Relaxed structures: ZrTi3C2

One point defect at a time was put into ZrTi3C2: Ti vacancy; Zr-on-Ti antisite; Zr vacancy. The perfect cell has 36 atoms. Its lattice was held, and the atoms relaxed.

ZrTi3C2 (P-3m1), relaxed in r2SCAN:
{"group": "P-3m1", "cell": {"a": 6.244, "c": 5.096}, "sites": [["C", "1a", 0, 0, 0], ["C", "3e", 0, 0.5, 0], ["Ti", "6i", 0.1676, 0.3353, 0.7782], ["Zr", "2d", "1/3", "2/3", 0.2692]]}

ZrTi3C2 (P-3m1), relaxed in PBEsol:
{"group": "P-3m1", "cell": {"a": 6.185, "c": 5.052}, "sites": [["C", "1a", 0, 0, 0], ["C", "3e", 0, 0.5, 0], ["Ti", "6i", 0.1672, 0.3345, 0.2232], ["Zr", "2d", "1/3", "2/3", 0.7313]]}

ZrTi3C2 (P-3m1), relaxed in r2SCAN+D3(BJ)-ATM:
{"group": "P-3m1", "cell": {"a": 6.222, "c": 5.069}, "sites": [["C", "1a", 0, 0, 0], ["C", "3e", 0, 0.5, 0], ["Ti", "6i", 0.1676, 0.3352, 0.2234], ["Zr", "2d", "1/3", "2/3", 0.7291]]}

A neutral Ti vacancy in ZrTi3C2 (P-3m1), 36-atom cell, relaxed in r2SCAN:
35
Lattice="6.2442 0 5.0956 -3.1221 5.4076 5.0956 -3.1221 -5.4076 5.0956" pbc="T T T"
Ti -0.064 -1.795 3.978
Ti -1.585 0.85 3.982
C -1.59 -2.718 5.088
C 1.536 -2.65 5.092
C -1.511 2.659 5.063
C -3.092 5.386 5.093
C -0.087 -0.052 5.183
C 3.228 -0.058 5.174
Ti -3.158 -3.572 6.175
Ti 1.561 -0.842 6.175
Ti 0.06 1.781 6.179
Ti -1.539 4.459 6.174
Ti -1.647 -0.946 6.257
Ti 4.761 -0.943 6.253
Zr -0.015 -3.599 6.439
Zr 3.093 1.77 6.39
Zr -3.119 1.809 6.451
Zr -3.058 -1.792 8.838
Zr 3.09 -1.81 8.812
Zr 0.025 3.632 8.858
Ti -4.68 0.896 9.04
Ti 3.145 3.569 9.04
Ti 1.596 -4.578 9.061
Ti -0.035 -1.737 9.09
Ti -1.576 0.941 9.065
Ti 1.567 0.913 9.06
C 1.517 -2.725 10.141
C -3.122 0.018 10.185
C -0.002 0.035 10.196
C 3.099 -0.009 10.189
C 1.573 2.699 10.184
C -1.551 -2.584 10.284
Ti 1.576 -0.905 11.323
Ti -0.004 1.81 11.321
Ti -1.56 -0.814 11.369

A neutral Ti vacancy in ZrTi3C2 (P-3m1), 36-atom cell, relaxed in PBEsol:
35
Lattice="6.185 0 5.052 -3.0925 5.3563 5.052 -3.0925 -5.3563 5.052" pbc="T T T"
Ti -0.052 -1.777 3.939
Ti -1.561 0.849 3.938
C -1.572 -2.688 5.046
C -1.504 2.641 5.024
C -3.068 5.336 5.047
C 1.523 -2.635 5.055
C 3.184 -0.052 5.123
C -0.075 -0.043 5.13
Ti -3.125 -3.549 6.132
Ti 1.544 -0.841 6.134
Ti 0.053 1.768 6.136
Ti -1.529 4.425 6.132
Ti -1.622 -0.928 6.205
Ti 4.711 -0.933 6.202
Zr 3.07 1.756 6.341
Zr -0.021 -3.568 6.39
Zr -3.087 1.793 6.393
Zr 3.067 -1.791 8.738
Zr -3.034 -1.784 8.763
Zr 0.013 3.599 8.779
Ti 1.573 -4.525 8.979
Ti -0.031 -1.73 9.003
Ti -4.636 0.887 8.96
Ti -1.558 0.926 8.983
Ti 1.549 0.902 8.975
Ti 3.113 3.542 8.958
C 1.51 -2.696 10.06
C -3.091 0.012 10.098
C 0.001 0.031 10.108
C 3.073 -0.007 10.1
C 1.554 2.674 10.093
C -1.536 -2.572 10.188
Ti 1.557 -0.899 11.229
Ti -0.005 1.793 11.228
Ti -1.539 -0.81 11.272

A neutral Ti vacancy in ZrTi3C2 (P-3m1), 36-atom cell, relaxed in r2SCAN+D3(BJ)-ATM:
35
Lattice="6.2215 0 5.0692 -3.1108 5.388 5.0692 -3.1108 -5.388 5.0692" pbc="T T T"
Ti -0.062 -1.788 3.951
Ti -1.576 0.848 3.953
C -1.506 2.65 5.038
C -1.584 -2.708 5.063
C 1.53 -2.642 5.069
C 3.214 -0.055 5.145
C -3.081 5.366 5.066
C -0.084 -0.051 5.154
Ti -3.145 -3.561 6.151
Ti -1.639 -0.94 6.231
Ti 4.742 -0.939 6.226
Ti 1.555 -0.84 6.152
Ti 0.059 1.775 6.155
Ti -1.534 4.444 6.15
Zr -0.019 -3.589 6.417
Zr -3.108 1.803 6.424
Zr 3.083 1.764 6.364
Zr -3.047 -1.788 8.786
Zr 3.08 -1.803 8.759
Zr 0.021 3.621 8.804
Ti 1.589 -4.561 9.007
Ti -0.035 -1.732 9.035
Ti -4.663 0.892 8.985
Ti -1.57 0.937 9.012
Ti 1.56 0.91 9.003
Ti 3.134 3.557 8.986
C 1.513 -2.714 10.089
C -3.111 0.017 10.133
C -0.002 0.035 10.142
C 3.088 -0.008 10.134
C 1.567 2.69 10.129
C -1.545 -2.578 10.228
Ti 1.57 -0.901 11.271
Ti -1.553 -0.814 11.316
Ti -0.003 1.803 11.269

A neutral Zr-on-Ti antisite in ZrTi3C2 (P-3m1), 36-atom cell, relaxed in r2SCAN:
36
Lattice="6.2442 0 5.0956 -3.1221 5.4076 5.0956 -3.1221 -5.4076 5.0956" pbc="T T T"
Zr 1.547 0.894 3.811
Ti -0.011 -1.828 3.968
Ti -1.596 0.9 3.978
C -1.568 -2.71 5.085
C -3.13 -0.008 5.11
C -0.034 -0.024 5.131
C 3.16 -0.021 5.12
C -1.563 2.698 5.095
Ti -3.13 -3.59 6.207
Ti -1.588 -0.93 6.244
Ti 1.579 -0.903 6.227
Ti 4.707 -0.906 6.242
Ti -0.001 1.808 6.228
Ti -1.55 4.496 6.208
Zr 0.023 -3.587 6.447
Zr -3.117 1.796 6.477
Zr 3.113 1.803 6.462
Zr -3.133 -1.779 8.822
Zr 3.112 -1.8 8.821
Zr 0.022 3.581 8.828
Ti -4.676 0.909 9.048
Ti 1.57 -4.506 9.061
Ti 0 -1.787 9.071
Ti -1.561 0.911 9.063
Ti 1.575 0.906 9.071
Ti 3.125 3.587 9.062
C -1.567 -2.663 10.219
C 1.552 -2.701 10.189
C -6.236 -0.002 10.18
C -3.123 0.012 10.184
C -0.002 0.009 10.204
C -1.551 2.706 10.187
C 1.573 2.701 10.206
Ti -1.583 -0.882 11.34
Ti 1.563 -0.906 11.33
Ti 0.01 1.815 11.331

A neutral Zr-on-Ti antisite in ZrTi3C2 (P-3m1), 36-atom cell, relaxed in PBEsol:
36
Lattice="6.185 0 5.052 -3.0925 5.3563 5.052 -3.0925 -5.3563 5.052" pbc="T T T"
Zr 1.531 0.884 3.773
Ti -0.011 -1.806 3.927
Ti -1.577 0.888 3.937
C -1.554 -2.684 5.044
C -3.101 -0.008 5.067
C -0.032 -0.023 5.086
C 3.128 -0.02 5.075
C -1.547 2.671 5.05
Ti -3.102 -3.56 6.161
Ti -1.57 -0.919 6.198
Ti 1.56 -0.892 6.181
Ti 4.666 -0.896 6.196
Ti -0.001 1.788 6.182
Ti -1.537 4.453 6.162
Zr 0.024 -3.552 6.389
Zr -3.087 1.779 6.419
Zr 3.085 1.786 6.405
Zr -3.104 -1.763 8.749
Zr 3.083 -1.784 8.747
Zr 0.024 3.548 8.754
Ti 1.558 -4.466 8.977
Ti -0.002 -1.766 8.986
Ti -4.635 0.897 8.964
Ti -1.543 0.9 8.978
Ti 1.556 0.895 8.986
Ti 3.096 3.558 8.978
C 1.536 -2.675 10.1
C -1.553 -2.639 10.129
C -6.176 -0.002 10.095
C -3.094 0.013 10.098
C -0.002 0.01 10.117
C -1.536 2.682 10.098
C 1.559 2.676 10.12
Ti -1.563 -0.871 11.249
Ti 1.543 -0.896 11.239
Ti 0.009 1.796 11.241

A neutral Zr-on-Ti antisite in ZrTi3C2 (P-3m1), 36-atom cell, relaxed in r2SCAN+D3(BJ)-ATM:
36
Lattice="6.2215 0 5.0692 -3.1108 5.388 5.0692 -3.1108 -5.388 5.0692" pbc="T T T"
Zr 1.542 0.89 3.785
Ti -0.011 -1.821 3.94
Ti -1.589 0.896 3.949
C -1.563 -2.7 5.059
C -3.119 -0.008 5.084
C -0.033 -0.024 5.105
C 3.149 -0.021 5.094
C -1.557 2.688 5.067
Ti -3.12 -3.577 6.181
Ti -1.582 -0.926 6.22
Ti 1.573 -0.899 6.203
Ti 4.69 -0.903 6.217
Ti 0 1.801 6.204
Ti -1.544 4.478 6.182
Zr 0.023 -3.574 6.421
Zr 3.102 1.796 6.436
Zr -3.106 1.789 6.451
Zr -3.121 -1.773 8.768
Zr 3.101 -1.794 8.767
Zr 0.022 3.568 8.774
Ti 1.565 -4.49 9.006
Ti 0 -1.779 9.017
Ti -4.659 0.905 8.993
Ti -1.556 0.907 9.009
Ti 1.568 0.902 9.016
Ti 3.114 3.575 9.007
C 1.546 -2.691 10.135
C -6.213 -0.002 10.127
C -3.112 0.012 10.131
C -1.546 2.696 10.134
C -1.561 -2.653 10.167
C -0.002 0.01 10.152
C 1.567 2.692 10.153
Ti -1.577 -0.878 11.29
Ti 1.556 -0.902 11.279
Ti 0.01 1.809 11.28

A neutral Zr vacancy in ZrTi3C2 (P-3m1), 36-atom cell, relaxed in r2SCAN:
{"group": "R3", "cell": {"a": 10.815, "c": 15.287}, "sites": [["C", "9b", 0.0001, 0.8289, 0.3353], ["C", "9b", 0.0014, 0.835, 0.6659], ["C", "9b", 0.0055, 0.3384, 0.9979], ["C", "9b", 0.1669, 0.1649, 0.0026], ["Ti", "9b", 0.0006, 0.1669, 0.74], ["Ti", "9b", 0.0009, 0.1701, 0.0738], ["Ti", "9b", 0.0013, 0.506, 0.9267], ["Ti", "9b", 0.1604, 0.001, 0.4037], ["Ti", "9b", 0.1607, 0.8268, 0.9267], ["Ti", "9b", 0.1655, 0.3337, 0.5926], ["Zr", "3a", 0, 0, 0.5767], ["Zr", "3a", 0, 0, 0.9124], ["Zr", "9b", 0.0022, 0.6718, 0.7571]]}

A neutral Zr vacancy in ZrTi3C2 (P-3m1), 36-atom cell, relaxed in PBEsol:
{"group": "R3", "cell": {"a": 10.713, "c": 15.156}, "sites": [["C", "9b", 0.0004, 0.8303, 0.3349], ["C", "9b", 0.0008, 0.8346, 0.6658], ["C", "9b", 0.0047, 0.3373, 0.9985], ["C", "9b", 0.1672, 0.1656, 0.0022], ["Ti", "9b", 0.0007, 0.1674, 0.7404], ["Ti", "9b", 0.0009, 0.1691, 0.0743], ["Ti", "9b", 0.0018, 0.5046, 0.9262], ["Ti", "9b", 0.1614, 0.0012, 0.4045], ["Ti", "9b", 0.162, 0.8278, 0.9264], ["Ti", "9b", 0.1654, 0.3339, 0.5924], ["Zr", "3a", 0, 0, 0.5768], ["Zr", "3a", 0, 0, 0.9122], ["Zr", "9b", 0.0014, 0.6712, 0.7567]]}

A neutral Zr vacancy in ZrTi3C2 (P-3m1), 36-atom cell, relaxed in r2SCAN+D3(BJ)-ATM:
{"group": "R3", "cell": {"a": 10.776, "c": 15.208}, "sites": [["C", "9b", 0.0001, 0.8292, 0.335], ["C", "9b", 0.0013, 0.8349, 0.6658], ["C", "9b", 0.0054, 0.3382, 0.998], ["C", "9b", 0.1669, 0.165, 0.0027], ["Ti", "9b", 0.0007, 0.1697, 0.0745], ["Ti", "9b", 0.0008, 0.167, 0.7406], ["Ti", "9b", 0.0015, 0.5058, 0.9261], ["Ti", "9b", 0.1606, 0.001, 0.4043], ["Ti", "9b", 0.1609, 0.827, 0.9262], ["Ti", "9b", 0.1655, 0.3338, 0.5921], ["Zr", "3a", 0, 0, 0.5762], ["Zr", "3a", 0, 0, 0.912], ["Zr", "9b", 0.0018, 0.6715, 0.7574]]}
